Sm2Cr2Pt7Al16 (Immm)

The starting structure is that of Ce2Pt9Al16 (C2/m), with Ce replaced by Sm, and the Pt on one of its sites replaced by Cr.

Method
VASP relaxed the atoms and the lattice in PBE, with PBE PAW potentials (Al, Cr_pv, Sm_3, Pt), a 520 eV cutoff, Gaussian smearing of 0.1 eV and 6×6×6 k-points along the computed cell's own vectors. The spins are collinear and spin–orbit coupling is left out, so no moment has an orbital part. An atom's moment is the part within a sphere round it, so the atoms' moments needn't add up to the cell's. In a test, such moments on V to Ni lay typically 0.2 to 0.4 μB from measured ordered moments. In a test, a search of spin orders like the one below ended with antiparallel spins for three in four known antiferromagnets, and with parallel ones for seven in eight ferromagnets.

Computing times, on virtual CPUs of a shared Intel Xeon server
Method | k-points | Work | Runs | Total CPU time
PBE (VASP) | 6×6×6 | 1 cell of 27 atoms, relaxed | 3 | 5.3 h
A total includes any relaxation, mostly from another method's geometry, and further runs for band edges, spin states, other properties or references, whose cells and meshes can differ.

The 4f electrons of Sm are frozen in the core, as in Sm³⁺, so no computed moment includes theirs. By Hund's rules the free ion has 0.71 μB, from spin and orbit together, and a crystal's field can lower that. The PBE formation energy is against the pure elements, each relaxed by the same method, and has no fitted corrections. In a test on known compounds, such values lay typically 0.05 eV per atom from measured enthalpies, and over 0.18 in one case of ten. It doesn't show whether the crystal is stable against other compounds.

Structure
The crystal is orthorhombic (Immm). Its 27-atom cell in POSCAR format:
Sm2Cr2Pt7Al16
1.0
9.4498 -6.0899 0.0425
9.4498 6.0899 0.0425
-0.9105 0 4.0048
Al Cr Sm Pt
16 2 2 7
Direct
0.5161 0.2715 0.3938
0.7498 0.0919 0.9208
0.8959 0.512 0.204
0.9081 0.2502 0.0792
0.9127 0.9127 0.4127
0.4839 0.7285 0.6062
0.512 0.8959 0.204
0.1041 0.488 0.796
0.6111 0.3889 0
0.3889 0.6111 0
0.7285 0.4839 0.6062
0.488 0.1041 0.796
0.2502 0.9081 0.0792
0.0919 0.7498 0.9208
0.2715 0.5161 0.3938
0.0873 0.0873 0.5873
0.6275 0.6275 0.1275
0.3725 0.3725 0.8725
0.232 0.232 0.232
0.768 0.768 0.768
0.2425 0.7575 0.5
0.658 0.0213 0.3397
0.7575 0.2425 0.5
0 0 0
0.0213 0.658 0.3397
0.9787 0.342 0.6603
0.342 0.9787 0.6603

Spin moments in μB, without the 4f electrons of Sm, in the same order of atoms:
PBE: −0.02 0.00 −0.01 0.00 0.00 −0.02 −0.01 −0.01 −0.03 −0.03 −0.02 −0.01 0.00 0.00 −0.02 0.00 2.48 2.48 0.03 0.03 −0.03 0.01 −0.03 0.01 0.01 0.01 0.01

Results
Property | Method and value
Net spin moment of the 27-atom cell, without the 4f electrons of Sm | PBE gives 5.47 μB
Formation energy | PBE gives −0.718 eV/atom
Volume | PBE gives 17.09 Å³ per atom

In PBE the state given has parallel spins, and no gap or one of under 0.1 eV. Its spins started with sizes of 3 μB on Cr. The crystal was first relaxed from a start with parallel spins, and one other pattern of signs was then tried at that geometry. The first state is the one given. The other had antiparallel spins that cancel, and lay 14 meV per atom of Cr above it. An order that wasn't tried may lie lower. The relaxation kept the symmetry of the atoms and their starting spins. Any distortions of under 0.02 Å were then averaged out. The crystal started in the space group C2/m and ended in Immm.